Relaxed structures: K2PtCl6

In K2PtCl6, every Cl atom was replaced by H, Br or I. Each began in the structure of K2PtCl6, and the atoms and the lattice relaxed within its symmetry.

K2PtI6 (Fm-3m), unstable to distortion according to a learned potential, relaxed in PBE (VASP):
{"group": "Fm-3m", "cell": {"a": 11.407}, "sites": [["I", "24e", 0, 0, 0.2369], ["K", "8c", 0.25, 0.25, 0.25], ["Pt", "4a", 0, 0, 0]]}

K2PtBr6 (Fm-3m), held on the lattice of K2PtCl6, relaxed in PBE (VASP):
{"group": "Fm-3m", "cell": {"a": 10.005}, "sites": [["Br", "24e", 0, 0, 0.2473], ["K", "8c", 0.25, 0.25, 0.25], ["Pt", "4a", 0, 0, 0]]}
